Relaxed structures: ZnSnN2

One point defect at a time was put into ZnSnN2: Zn vacancy; H interstitial. The perfect cell has 28 atoms. Its lattice was held, and the atoms relaxed.

A neutral Zn vacancy in ZnSnN2 (R3m), 28-atom cell, spin-polarized, relaxed in r2SCAN (VASP):
{"group": "R3", "cell": {"a": 8.972, "c": 16.427}, "sites": [["N", "3a", 0, 0, 0.1264], ["N", "3a", 0, 0, 0.6293], ["N", "9b", 0.0475, 0.8092, 0.7903], ["N", "9b", 0.0483, 0.8085, 0.2944], ["N", "9b", 0.1205, 0.402, 0.6255], ["N", "9b", 0.1445, 0.4301, 0.1225], ["Sn", "3a", 0, 0, 0.5059], ["Sn", "9b", 0.0484, 0.8127, 0.1705], ["Sn", "9b", 0.1432, 0.4288, 0.5039], ["Zn", "9b", 0.0447, 0.807, 0.6621], ["Zn", "9b", 0.1478, 0.433, 0.9954]]}

A neutral Zn vacancy in ZnSnN2 (R3m), 28-atom cell, spin-polarized, relaxed in PBEsol (Quantum ESPRESSO):
{"group": "R3", "cell": {"a": 8.945, "c": 16.37}, "sites": [["N", "3a", 0, 0, 0.1253], ["N", "3a", 0, 0, 0.6299], ["N", "9b", 0.0472, 0.8077, 0.2952], ["N", "9b", 0.0475, 0.8095, 0.7896], ["N", "9b", 0.1209, 0.4023, 0.6265], ["N", "9b", 0.1446, 0.4301, 0.1215], ["Sn", "3a", 0, 0, 0.5055], ["Sn", "9b", 0.0483, 0.8124, 0.1702], ["Sn", "9b", 0.143, 0.4286, 0.5048], ["Zn", "9b", 0.0458, 0.8075, 0.662], ["Zn", "9b", 0.146, 0.4321, 0.9951]]}

A neutral H interstitial in ZnSnN2 (R3m), 28-atom cell, relaxed in r2SCAN (VASP):
29
Lattice="1.6955 -4.8946 5.4757 -3.3911 -3.9157 -5.4757 5.0866 -0.9789 -5.4757" pbc="T T T"
N 1.606 -4.857 -8.897
N 3.339 -5.834 -6.092
N 1.718 -2.854 -6.092
N -0.033 -5.796 -6.015
Zn 1.663 -6.783 -5.5
Zn 0.1 -3.864 -5.494
Zn 3.332 -3.919 -5.509
Zn 4.484 -1.237 -5.38
N 1.652 -6.784 -3.408
N -0.05 -3.851 -3.416
N 3.339 -3.85 -3.405
Sn -0.043 -7.77 -2.696
Sn 3.342 -7.777 -2.637
Sn -1.752 -4.833 -2.637
Sn 1.644 -4.826 -2.615
Sn 5.026 -4.837 -2.625
Sn -0.065 -1.899 -2.634
Sn 3.319 -1.915 -2.548
N 0.209 -7.629 -0.664
N 1.663 -4.782 -0.599
N 4.983 -4.806 -0.599
N -0.043 -1.952 -0.608
H -0.583 -8.115 -0.242
Zn 3.277 -5.813 -0.042
Zn -0.02 -5.689 -0.034
Zn 1.667 -2.853 -0.019
N -0.056 -5.809 2.051
N 3.34 -5.827 2.077
N 1.637 -2.88 2.076

A neutral H interstitial in ZnSnN2 (R3m), 28-atom cell, relaxed in PBEsol (Quantum ESPRESSO):
29
Lattice="1.6904 -4.8799 5.4568 -3.3809 -3.9039 -5.4568 5.0713 -0.976 -5.4568" pbc="T T T"
N 1.603 -4.842 -8.881
N 3.329 -5.815 -6.06
N 1.714 -2.844 -6.063
N -0.03 -5.778 -5.987
Zn 1.658 -6.761 -5.481
Zn 0.099 -3.852 -5.478
Zn 3.322 -3.905 -5.493
Zn 4.464 -1.236 -5.374
N 1.644 -6.765 -3.405
N -0.049 -3.842 -3.416
N 3.328 -3.839 -3.408
Sn -0.044 -7.749 -2.676
Sn 3.331 -7.755 -2.627
Sn -1.747 -4.818 -2.626
Sn 1.64 -4.813 -2.604
Sn 5.01 -4.822 -2.617
Sn -0.065 -1.895 -2.625
Sn 3.31 -1.91 -2.54
N 0.213 -7.602 -0.646
N 1.662 -4.765 -0.587
N 4.965 -4.786 -0.59
N -0.039 -1.949 -0.597
H -0.594 -8.093 -0.216
Zn 3.269 -5.796 -0.04
Zn -0.017 -5.67 -0.037
Zn 1.667 -2.844 -0.018
N -0.056 -5.791 2.031
N 3.33 -5.81 2.058
N 1.632 -2.872 2.058
